Na3Sr3AsSb2 (P-62m)

This crystal was derived from Na3Ba3AsSb2 (P-62m) by replacing Ba by Sr.

The geometry is from HSE06 (VASP, 520 eV cutoff) under symmetry constraints. Single-point runs followed with mBJ (VASP). Values from r2SCAN (VASP) and the machine-learned potential PET-MAD-S 1.6 follow a separate relaxation.

Computing times, on virtual CPUs of a shared Intel Xeon server
Method | k-points | One run
HSE06 (VASP) | 2×2×3 | 5.8 min on 2 CPUs
r2SCAN (VASP) | 3×3×5 | 3 min on 1 CPU
mBJ (VASP) | 3×3×5 | 2.9 min on 1 CPU
MS0 (VASP) | 3×3×5 | 6.5 min on 1 CPU
DD-r2SCANH (VASP) | 2×2×3 | 2.3 min on 4 CPUs
PET-MAD-S 1.6 | n/a | under 1 s on 1 CPU
One run is the wall time to compute the 9-atom cell from scratch, at fixed geometry with those k-points, plus any analysis of its bands, orbitals and charges, which differs between methods. One run of DD-r2SCANH (VASP) leaves out the run for its permittivity. Semilocal runs correct the energies, forces and stresses of HSE06 (VASP) for a coarse k-mesh, and a single run's time leaves them out.

Spin-orbit coupling is left out of the properties listed below, though the crystal holds Sb. The HSE06 k-mesh is coarse, which can put its gap about 0.05 eV off.

The crystal is hexagonal (P-62m). Its primitive cell in POSCAR format:
Na3Sr3AsSb2
1.0
8.1439 0 0
-4.0719 7.0528 0
0 0 4.7772
Na As Sb Sr
3 1 2 3
Direct
0.2336 0 0
0.7664 0.7664 0
0 0.2336 0
0 0 0.5
0.3333 0.6667 0
0.6667 0.3333 0
0.5978 0 0.5
0.4022 0.4022 0.5
0 0.5978 0.5

Band gap (eV): HSE06 gives 1.63, r2SCAN gives 1.56, mBJ gives 1.71
Formation energy (eV/atom): HSE06 gives −0.956, r2SCAN gives −1.038, PET-MAD-S 1.6 gives −1.052
Volume per atom (Å³): HSE06 gives 30.49, r2SCAN gives 30.52, PET-MAD-S 1.6 gives 30.31
Bulk modulus (GPa): PET-MAD-S 1.6 gives 31
Harmonic-mean electron mass (m_e): r2SCAN gives 0.211, mBJ gives 0.366
Harmonic-mean hole mass (m_e): r2SCAN gives 0.29, mBJ gives 0.35

In HSE06 the gap is direct; the valence edge is mainly Sb p; the conduction edge is mainly Sb s, As s and Na s. PBEsol+D3(BJ) in the program Quantum ESPRESSO disagrees on the band gap, giving 0.90 eV. All-electron WC in the program FLEUR disagrees on the band gap, giving 0.91 eV.

At 0 K, PET-MAD-S 1.6 finds no imaginary vibration in a supercell of 72 atoms.